Relaxed structures: NbMo3CN3

One point defect at a time was put into NbMo3CN3: N vacancy (site 1 of 3); Nb-on-Mo antisite (site 1 of 3). The perfect cell has 32 atoms. Its lattice was held, and the atoms relaxed.

A neutral N vacancy (site 1 of 3) in NbMo3CN3 (P3m1), 32-atom cell, relaxed in PBEsol (Quantum ESPRESSO):
{"group": "P3m1", "cell": {"a": 5.744, "c": 11.359}, "sites": [["C", "1b", "1/3", "2/3", 0.6179], ["C", "3d", 0.3319, 0.166, 0.6194], ["Mo", "1c", "2/3", "1/3", 0.0025], ["Mo", "1c", "2/3", "1/3", 0.2492], ["Mo", "1c", "2/3", "1/3", 0.5001], ["Mo", "3d", 0.1617, 0.3233, 0.003], ["Mo", "3d", 0.1682, 0.3364, 0.2493], ["Mo", "3d", 0.1699, 0.3398, 0.4992], ["N", "1a", 0, 0, 0.1374], ["N", "1b", "1/3", "2/3", 0.8839], ["N", "3d", 0.0012, 0.5006, 0.3667], ["N", "3d", 0.332, 0.166, 0.8798], ["N", "3d", 0.5007, 0.0015, 0.1286], ["Nb", "1c", "2/3", "1/3", 0.7513], ["Nb", "3d", 0.1665, 0.3331, 0.7513]]}

A neutral Nb-on-Mo antisite (site 1 of 3) in NbMo3CN3 (P3m1), 32-atom cell, relaxed in PBEsol (Quantum ESPRESSO):
{"group": "P3m1", "cell": {"a": 5.744, "c": 11.359}, "sites": [["C", "1c", "2/3", "1/3", 0.6194], ["C", "3d", 0.1668, 0.3336, 0.6204], ["Mo", "1a", 0, 0, 0.0011], ["Mo", "1a", 0, 0, 0.5004], ["Mo", "3d", 0.0027, 0.5013, 0.4997], ["Mo", "3d", 0.0113, 0.5057, 0.0022], ["Mo", "3d", 0.5005, 0.0011, 0.2496], ["N", "1b", "1/3", "2/3", 0.1324], ["N", "1b", "1/3", "2/3", 0.3665], ["N", "1c", "2/3", "1/3", 0.8835], ["N", "3d", 0.1669, 0.3337, 0.8793], ["N", "3d", 0.335, 0.1675, 0.3677], ["N", "3d", 0.3355, 0.1677, 0.129], ["Nb", "1a", 0, 0, 0.2497], ["Nb", "1a", 0, 0, 0.7511], ["Nb", "3d", 0.5005, 0.001, 0.7509]]}
